Relaxed structures: Mg3Cd4S4Se3

One point defect at a time was put into Mg3Cd4S4Se3: S vacancy (next to 1 Cd and 3 Mg); Se vacancy (next to 3 Cd and 1 Mg). The perfect cell has 28 atoms. Its lattice was held, and the atoms relaxed.

Mg3Cd4S4Se3 (P1), relaxed in HSE06 (VASP):
28
Lattice="0 -8.3518 0 9.068 -2.088 0.0048 5.2549 2.088 9.4994" pbc="T T T"
Mg 0.094 -4.177 0.098
Mg 0.094 -0.001 0.098
S 4.828 -8.351 1.021
S 4.828 -4.175 1.021
Cd 3.389 -6.263 1.337
Cd 3.389 -2.087 1.337
S 8.036 -6.265 2.292
S 8.036 -2.089 2.292
Mg 6.729 -8.353 2.574
Mg 6.729 -4.177 2.574
Se 2.355 -6.264 3.775
Se 2.355 -2.088 3.775
Cd 9.842 -6.264 4.109
Cd 9.842 -2.088 4.109
Se 5.752 -4.176 4.962
Se 5.752 0 4.962
Mg 4.335 -6.264 5.389
Mg 4.335 -2.088 5.389
S 9.013 -6.264 6.523
S 9.013 -2.088 6.523
Cd 7.585 -4.176 6.879
Cd 7.585 0 6.879
Se 12.568 -8.351 7.806
Se 12.568 -4.175 7.806
Cd 10.987 -6.262 8.131
Cd 10.987 -2.086 8.131
S 6.632 -4.176 9.253
S 6.632 -0.001 9.253

A neutral S vacancy (next to 1 Cd and 3 Mg) in Mg3Cd4S4Se3 (P1), 28-atom cell, relaxed in HSE06 (VASP):
27
Lattice="0 -8.3518 0 9.068 -2.088 0.0048 5.2549 2.088 9.4994" pbc="T T T"
Mg 0.205 -4.17 0.083
Mg 0.127 0.003 0.098
S 4.898 -8.34 1.027
S 4.917 -4.2 1.097
Cd 3.421 -6.278 1.446
Cd 3.448 -2.085 1.45
S 8.117 -2.092 2.325
Mg 6.721 -8.46 2.651
Mg 6.796 -4.137 2.668
Cd 9.254 -6.24 3.506
Se 2.237 -6.105 3.784
Se 2.27 -2.227 3.802
Cd 9.997 -2.085 4.148
Se 5.762 -4.174 5.007
Se 5.699 0.008 4.991
Mg 4.254 -6.227 5.36
Mg 4.269 -2.113 5.413
S 9.038 -6.265 6.352
S 9.037 -2.082 6.546
Cd 7.659 -4.214 6.889
Cd 7.632 0.043 6.864
Se 12.58 -8.342 7.818
Se 12.586 -4.185 7.896
Cd 10.932 -6.275 8.044
Cd 10.996 -2.075 8.172
S 6.692 -4.18 9.286
S 6.705 0.01 9.285

A neutral S vacancy (next to 1 Cd and 3 Mg) in Mg3Cd4S4Se3 (P1), 28-atom cell, relaxed in PBEsol (VASP):
27
Lattice="0.0003 -8.315 0.0003 9.0002 -2.0791 0.0021 5.2126 2.0782 9.4381" pbc="T T T"
Mg 0.211 -4.151 0.127
Mg 0.148 0 0.096
S 4.857 -8.3 1.015
S 4.873 -4.186 1.095
Cd 3.399 -6.253 1.437
Cd 3.439 -2.075 1.449
S 8.067 -2.081 2.311
Mg 6.712 -8.378 2.626
Mg 6.776 -4.147 2.646
Cd 9.158 -6.218 3.477
Se 2.183 -6.058 3.747
Se 2.219 -2.242 3.769
Cd 9.922 -2.079 4.112
Se 5.724 -4.158 4.979
Se 5.653 0.012 4.959
Mg 4.202 -6.196 5.329
Mg 4.225 -2.106 5.385
S 8.971 -6.239 6.273
S 8.967 -2.072 6.49
Cd 7.61 -4.195 6.84
Cd 7.577 0.041 6.814
Se 12.462 -8.306 7.781
Se 12.475 -4.169 7.867
Cd 10.829 -6.246 7.987
Cd 10.892 -2.07 8.123
S 6.661 -4.16 9.214
S 6.682 0.006 9.22

A neutral S vacancy (next to 1 Cd and 3 Mg) in Mg3Cd4S4Se3 (P1), 28-atom cell, relaxed in r2SCAN (VASP):
27
Lattice="0.0002 -8.3461 0.0001 9.0501 -2.0867 0.0093 5.2492 2.0864 9.4961" pbc="T T T"
Mg 0.216 -4.167 0.081
Mg 0.132 0.002 0.099
S 4.901 -8.332 1.03
S 4.916 -4.201 1.107
Cd 3.419 -6.277 1.456
Cd 3.452 -2.082 1.462
S 8.106 -2.09 2.328
Mg 6.726 -8.444 2.657
Mg 6.792 -4.133 2.679
Cd 9.197 -6.241 3.469
Se 2.221 -6.088 3.788
Se 2.255 -2.242 3.806
Cd 9.985 -2.086 4.151
Se 5.75 -4.17 5.01
Se 5.682 0.01 4.986
Mg 4.241 -6.22 5.359
Mg 4.257 -2.112 5.412
S 9.027 -6.262 6.329
S 9.018 -2.079 6.547
Cd 7.65 -4.216 6.891
Cd 7.616 0.048 6.862
Se 12.564 -8.337 7.822
Se 12.57 -4.184 7.901
Cd 10.907 -6.273 8.036
Cd 10.974 -2.074 8.173
S 6.688 -4.179 9.287
S 6.704 0.012 9.288

A neutral Se vacancy (next to 3 Cd and 1 Mg) in Mg3Cd4S4Se3 (P1), 28-atom cell, relaxed in HSE06 (VASP):
27
Lattice="0 -8.3518 0 9.068 -2.088 0.0048 5.2549 2.088 9.4994" pbc="T T T"
Mg 0.102 -4.196 0.047
Mg 0.096 -8.331 0.064
S 4.682 -8.259 1.104
S 4.744 -4.263 1.147
Cd 3.378 -2.099 1.385
Cd 3.06 -6.251 1.764
S 8.1 -6.305 2.278
S 8.066 -2.044 2.281
Mg 6.694 -8.331 2.524
Mg 6.788 -4.193 2.579
Se 2.237 -2.095 3.772
Cd 10.134 -6.706 3.911
Cd 10.108 -1.683 3.918
Se 5.701 -0.01 4.949
Se 5.736 -4.151 4.974
Mg 4.225 -2.085 5.37
Mg 4.505 -6.253 5.604
S 9.097 -6.322 6.351
S 9.112 -2.035 6.371
Cd 7.739 -4.171 6.787
Cd 7.629 -0.009 6.847
Se 12.51 -4.178 7.817
Se 12.445 -8.345 7.862
Cd 10.854 -6.21 8.199
Cd 10.873 -2.137 8.227
S 6.691 -4.178 9.197
S 6.642 0.003 9.209

A neutral Se vacancy (next to 3 Cd and 1 Mg) in Mg3Cd4S4Se3 (P1), 28-atom cell, relaxed in PBEsol (VASP):
27
Lattice="0.0003 -8.315 0.0003 9.0002 -2.0791 0.0021 5.2126 2.0782 9.4381" pbc="T T T"
Mg 0.127 -4.18 0.04
Mg 0.12 -8.291 0.052
S 4.618 -8.211 1.104
S 4.694 -4.254 1.155
Cd 3.359 -2.092 1.383
Cd 3.019 -6.217 1.789
S 8.071 -6.287 2.271
S 8.028 -2.029 2.27
Mg 6.644 -8.293 2.503
Mg 6.757 -4.178 2.57
Se 2.187 -2.091 3.739
Cd 10.092 -6.717 3.87
Cd 10.049 -1.657 3.885
Se 5.65 -0.002 4.921
Se 5.693 -4.134 4.953
Mg 4.177 -2.074 5.34
Mg 4.388 -6.221 5.534
S 9.045 -6.299 6.281
S 9.048 -2.022 6.308
Cd 7.7 -4.16 6.727
Cd 7.578 -0.001 6.786
Se 12.317 -8.308 7.831
Se 12.389 -4.159 7.785
Cd 10.744 -6.181 8.159
Cd 10.761 -2.128 8.187
S 6.681 -4.16 9.127
S 6.619 0.002 9.134

A neutral Se vacancy (next to 3 Cd and 1 Mg) in Mg3Cd4S4Se3 (P1), 28-atom cell, relaxed in r2SCAN (VASP):
27
Lattice="0.0002 -8.3461 0.0001 9.0501 -2.0867 0.0093 5.2492 2.0864 9.4961" pbc="T T T"
Mg 0.106 -4.196 0.038
Mg 0.099 -8.324 0.063
S 4.659 -8.242 1.112
S 4.729 -4.274 1.163
Cd 3.375 -2.101 1.388
Cd 3.021 -6.246 1.811
S 8.09 -6.305 2.275
S 8.052 -2.04 2.283
Mg 6.677 -8.323 2.522
Mg 6.784 -4.193 2.586
Se 2.217 -2.095 3.77
Cd 10.137 -6.737 3.89
Cd 10.113 -1.649 3.898
Se 5.686 -0.011 4.945
Se 5.728 -4.141 4.975
Mg 4.208 -2.082 5.366
Mg 4.525 -6.245 5.635
S 9.088 -6.323 6.328
S 9.111 -2.028 6.351
Cd 7.743 -4.165 6.781
Cd 7.62 -0.013 6.842
Se 12.486 -4.177 7.818
Se 12.415 -8.338 7.876
Cd 10.816 -6.2 8.204
Cd 10.84 -2.142 8.237
S 6.693 -4.176 9.191
S 6.634 0.002 9.203
